Relaxed structures: Ba3Sc2O7

In Ba3Sc2O7, every Ba atom was replaced by Ca or Sr. Each began in the structure of Ba3Sc2O7, and the atoms and the lattice relaxed within its symmetry.

Ba3Sc2O7 (I4/mmm), relaxed in optB86b-vdW (VASP):
{"group": "I4/mmm", "cell": {"a": 4.165, "c": 21.606}, "sites": [["Ba", "2a", 0, 0, 0], ["Ba", "4e", 0, 0, 0.1836], ["O", "2b", 0, 0, 0.5], ["O", "4e", 0, 0, 0.3049], ["O", "8g", 0, 0.5, 0.0963], ["Sc", "4e", 0, 0, 0.4031]]}

Ba3Sc2O7 (I4/mmm), relaxed in optPBE-vdW (VASP):
{"group": "I4/mmm", "cell": {"a": 4.204, "c": 21.839}, "sites": [["Ba", "2a", 0, 0, 0], ["Ba", "4e", 0, 0, 0.1836], ["O", "2b", 0, 0, 0.5], ["O", "4e", 0, 0, 0.3052], ["O", "8g", 0, 0.5, 0.0963], ["Sc", "4e", 0, 0, 0.4032]]}

Ba3Sc2O7 (I4/mmm), relaxed in r2SCAN+rVV10 (our DFT code):
{"group": "I4/mmm", "cell": {"a": 4.156, "c": 21.583}, "sites": [["Ba", "2a", 0, 0, 0], ["Ba", "4e", 0, 0, 0.1837], ["O", "2b", 0, 0, 0.5], ["O", "4e", 0, 0, 0.3054], ["O", "8g", 0, 0.5, 0.0962], ["Sc", "4e", 0, 0, 0.4033]]}

Ba3Sc2O7 (I4/mmm), relaxed in HSE06 (our DFT code):
{"group": "I4/mmm", "cell": {"a": 4.188, "c": 21.427}, "sites": [["Ba", "2a", 0, 0, 0], ["Ba", "4e", 0, 0, 0.1828], ["O", "2b", 0, 0, 0.5], ["O", "4e", 0, 0, 0.3053], ["O", "8g", 0, 0.5, 0.0964], ["Sc", "4e", 0, 0, 0.4029]]}

Ba3Sc2O7 (I4/mmm), relaxed in LDA (SIESTA):
{"group": "I4/mmm", "cell": {"a": 4.097, "c": 21.297}, "sites": [["Ba", "2a", 0, 0, 0], ["Ba", "4e", 0, 0, 0.1834], ["O", "2b", 0, 0, 0.5], ["O", "4e", 0, 0, 0.3054], ["O", "8g", 0, 0.5, 0.096], ["Sc", "4e", 0, 0, 0.4033]]}

Ca3Sc2O7 (I4/mmm), unstable to distortion according to a learned potential, relaxed in r2SCAN (our DFT code):
{"group": "I4/mmm", "cell": {"a": 4.054, "c": 19.781}, "sites": [["Ca", "2a", 0, 0, 0], ["Ca", "4e", 0, 0, 0.1807], ["O", "2b", 0, 0, 0.5], ["O", "4e", 0, 0, 0.2923], ["O", "8g", 0, 0.5, 0.1027], ["Sc", "4e", 0, 0, 0.3972]]}

Ca3Sc2O7 (I4/mmm), unstable to distortion according to a learned potential, relaxed in PBEsol (our DFT code):
{"group": "I4/mmm", "cell": {"a": 4.036, "c": 19.657}, "sites": [["Ca", "2a", 0, 0, 0], ["Ca", "4e", 0, 0, 0.1806], ["O", "2b", 0, 0, 0.5], ["O", "4e", 0, 0, 0.2921], ["O", "8g", 0, 0.5, 0.1028], ["Sc", "4e", 0, 0, 0.397]]}

Ca3Sc2O7 (I4/mmm), unstable to distortion according to a learned potential, relaxed in optPBE-vdW (VASP):
{"group": "I4/mmm", "cell": {"a": 4.091, "c": 19.962}, "sites": [["Ca", "2a", 0, 0, 0], ["Ca", "4e", 0, 0, 0.1808], ["O", "2b", 0, 0, 0.5], ["O", "4e", 0, 0, 0.2922], ["O", "8g", 0, 0.5, 0.1026], ["Sc", "4e", 0, 0, 0.3972]]}

Ca3Sc2O7 (I4/mmm), unstable to distortion according to a learned potential, relaxed in r2SCAN+rVV10 (our DFT code):
{"group": "I4/mmm", "cell": {"a": 4.041, "c": 19.733}, "sites": [["Ca", "2a", 0, 0, 0], ["Ca", "4e", 0, 0, 0.1807], ["O", "2b", 0, 0, 0.5], ["O", "4e", 0, 0, 0.2923], ["O", "8g", 0, 0.5, 0.1023], ["Sc", "4e", 0, 0, 0.3972]]}

Ca3Sc2O7 (I4/mmm), unstable to distortion according to a learned potential, relaxed in HSE06 (our DFT code):
{"group": "I4/mmm", "cell": {"a": 4.069, "c": 19.681}, "sites": [["Ca", "2a", 0, 0, 0], ["Ca", "4e", 0, 0, 0.1799], ["O", "2b", 0, 0, 0.5], ["O", "4e", 0, 0, 0.2919], ["O", "8g", 0, 0.5, 0.1031], ["Sc", "4e", 0, 0, 0.3968]]}

Sr3Sc2O7 (I4/mmm), unstable to distortion according to a learned potential, relaxed in r2SCAN (our DFT code):
{"group": "I4/mmm", "cell": {"a": 4.091, "c": 20.744}, "sites": [["O", "2b", 0, 0, 0.5], ["O", "4e", 0, 0, 0.2998], ["O", "8g", 0, 0.5, 0.0975], ["Sc", "4e", 0, 0, 0.4005], ["Sr", "2a", 0, 0, 0], ["Sr", "4e", 0, 0, 0.183]]}

Sr3Sc2O7 (I4/mmm), unstable to distortion according to a learned potential, relaxed in PBEsol (our DFT code):
{"group": "I4/mmm", "cell": {"a": 4.069, "c": 20.579}, "sites": [["O", "2b", 0, 0, 0.5], ["O", "4e", 0, 0, 0.2994], ["O", "8g", 0, 0.5, 0.0975], ["Sc", "4e", 0, 0, 0.4003], ["Sr", "2a", 0, 0, 0], ["Sr", "4e", 0, 0, 0.1829]]}

Sr3Sc2O7 (I4/mmm), unstable to distortion according to a learned potential, relaxed in optB86b-vdW (VASP):
{"group": "I4/mmm", "cell": {"a": 4.092, "c": 20.769}, "sites": [["O", "2b", 0, 0, 0.5], ["O", "4e", 0, 0, 0.2996], ["O", "8g", 0, 0.5, 0.0972], ["Sc", "4e", 0, 0, 0.4004], ["Sr", "2a", 0, 0, 0], ["Sr", "4e", 0, 0, 0.1829]]}

Sr3Sc2O7 (I4/mmm), unstable to distortion according to a learned potential, relaxed in optPBE-vdW (VASP):
{"group": "I4/mmm", "cell": {"a": 4.128, "c": 20.955}, "sites": [["O", "2b", 0, 0, 0.5], ["O", "4e", 0, 0, 0.2997], ["O", "8g", 0, 0.5, 0.0975], ["Sc", "4e", 0, 0, 0.4005], ["Sr", "2a", 0, 0, 0], ["Sr", "4e", 0, 0, 0.1831]]}

Sr3Sc2O7 (I4/mmm), unstable to distortion according to a learned potential, relaxed in r2SCAN+rVV10 (our DFT code):
{"group": "I4/mmm", "cell": {"a": 4.077, "c": 20.684}, "sites": [["O", "2b", 0, 0, 0.5], ["O", "4e", 0, 0, 0.2997], ["O", "8g", 0, 0.5, 0.0973], ["Sc", "4e", 0, 0, 0.4005], ["Sr", "2a", 0, 0, 0], ["Sr", "4e", 0, 0, 0.183]]}

Sr3Sc2O7 (I4/mmm), unstable to distortion according to a learned potential, relaxed in HSE06 (our DFT code):
{"group": "I4/mmm", "cell": {"a": 4.106, "c": 20.634}, "sites": [["O", "2b", 0, 0, 0.5], ["O", "4e", 0, 0, 0.2997], ["O", "8g", 0, 0.5, 0.0976], ["Sc", "4e", 0, 0, 0.4001], ["Sr", "2a", 0, 0, 0], ["Sr", "4e", 0, 0, 0.1827]]}

Sr3Sc2O7 (I4/mmm), unstable to distortion according to a learned potential, relaxed in LDA (SIESTA):
{"group": "I4/mmm", "cell": {"a": 4.017, "c": 20.395}, "sites": [["O", "2b", 0, 0, 0.5], ["O", "4e", 0, 0, 0.3], ["O", "8g", 0, 0.5, 0.0965], ["Sc", "4e", 0, 0, 0.4004], ["Sr", "2a", 0, 0, 0], ["Sr", "4e", 0, 0, 0.1828]]}

Sr3Sc2O7 (I4/mmm), held on the lattice of Ba3Sc2O7, relaxed in r2SCAN (our DFT code):
{"group": "I4/mmm", "cell": {"a": 4.172, "c": 21.666}, "sites": [["O", "2b", 0, 0, 0.5], ["O", "4e", 0, 0, 0.3019], ["O", "8g", 0, 0.5, 0.0983], ["Sc", "4e", 0, 0, 0.4015], ["Sr", "2a", 0, 0, 0], ["Sr", "4e", 0, 0, 0.1831]]}

Sr3Sc2O7 (I4/mmm), held on the lattice of Ba3Sc2O7, relaxed in PBEsol (our DFT code):
{"group": "I4/mmm", "cell": {"a": 4.142, "c": 21.424}, "sites": [["O", "2b", 0, 0, 0.5], ["O", "4e", 0, 0, 0.3014], ["O", "8g", 0, 0.5, 0.0985], ["Sc", "4e", 0, 0, 0.4012], ["Sr", "2a", 0, 0, 0], ["Sr", "4e", 0, 0, 0.1832]]}

Sr3Sc2O7 (I4/mmm), held on the lattice of Ba3Sc2O7, relaxed in optPBE-vdW (VASP):
{"group": "I4/mmm", "cell": {"a": 4.204, "c": 21.84}, "sites": [["O", "2b", 0, 0, 0.5], ["O", "4e", 0, 0, 0.3015], ["O", "8g", 0, 0.5, 0.0983], ["Sc", "4e", 0, 0, 0.4015], ["Sr", "2a", 0, 0, 0], ["Sr", "4e", 0, 0, 0.1834]]}

Sr3Sc2O7 (I4/mmm), held on the lattice of Ba3Sc2O7, relaxed in r2SCAN+rVV10 (our DFT code):
{"group": "I4/mmm", "cell": {"a": 4.156, "c": 21.583}, "sites": [["O", "2b", 0, 0, 0.5], ["O", "4e", 0, 0, 0.3017], ["O", "8g", 0, 0.5, 0.0981], ["Sc", "4e", 0, 0, 0.4015], ["Sr", "2a", 0, 0, 0], ["Sr", "4e", 0, 0, 0.1833]]}

Sr3Sc2O7 (I4/mmm), held on the lattice of Ba3Sc2O7, relaxed in HSE06 (our DFT code):
{"group": "I4/mmm", "cell": {"a": 4.188, "c": 21.43}, "sites": [["O", "2b", 0, 0, 0.5], ["O", "4e", 0, 0, 0.3017], ["O", "8g", 0, 0.5, 0.0982], ["Sc", "4e", 0, 0, 0.4008], ["Sr", "2a", 0, 0, 0], ["Sr", "4e", 0, 0, 0.1832]]}
